Relaxed structures: Ge2SiN4

In Ge2SiN4, every Si atom was replaced by Sn or Hf. Each began in the structure of Ge2SiN4, and the atoms and the lattice relaxed within its symmetry.

Ge2SiN4 (R3m), relaxed in r2SCAN:
{"group": "R3m", "cell": {"a": 5.699, "c": 13.942}, "sites": [["Ge", "3a", 0, 0, 0.7511], ["Ge", "9b", 0.1667, 0.3333, 0.9584], ["N", "3a", 0, 0, 0.3705], ["N", "3a", 0, 0, 0.8839], ["N", "9b", 0.0158, 0.5079, 0.8731], ["N", "9b", 0.1805, 0.3609, 0.709], ["Si", "3a", 0, 0, 0.1247], ["Si", "3a", 0, 0, 0.4987]]}

Ge2SnN4 (R3m), relaxed in r2SCAN:
{"group": "R3m", "cell": {"a": 5.998, "c": 14.868}, "sites": [["Ge", "3a", 0, 0, 0.7464], ["Ge", "9b", 0.1683, 0.3366, 0.9579], ["N", "3a", 0, 0, 0.3623], ["N", "3a", 0, 0, 0.8826], ["N", "9b", 0.0293, 0.5147, 0.8851], ["N", "9b", 0.1732, 0.3465, 0.7012], ["Sn", "3a", 0, 0, 0.1245], ["Sn", "3a", 0, 0, 0.5017]]}

Ge2HfN4 (R3m), relaxed in r2SCAN:
{"group": "R3m", "cell": {"a": 6.01, "c": 15.046}, "sites": [["Ge", "3a", 0, 0, 0.2568], ["Ge", "9b", 0.0061, 0.503, 0.376], ["Hf", "3a", 0, 0, 0.5003], ["Hf", "3a", 0, 0, 0.8762], ["N", "3a", 0, 0, 0.112], ["N", "3a", 0, 0, 0.6406], ["N", "9b", 0.0083, 0.5042, 0.6296], ["N", "9b", 0.1778, 0.3557, 0.449]]}
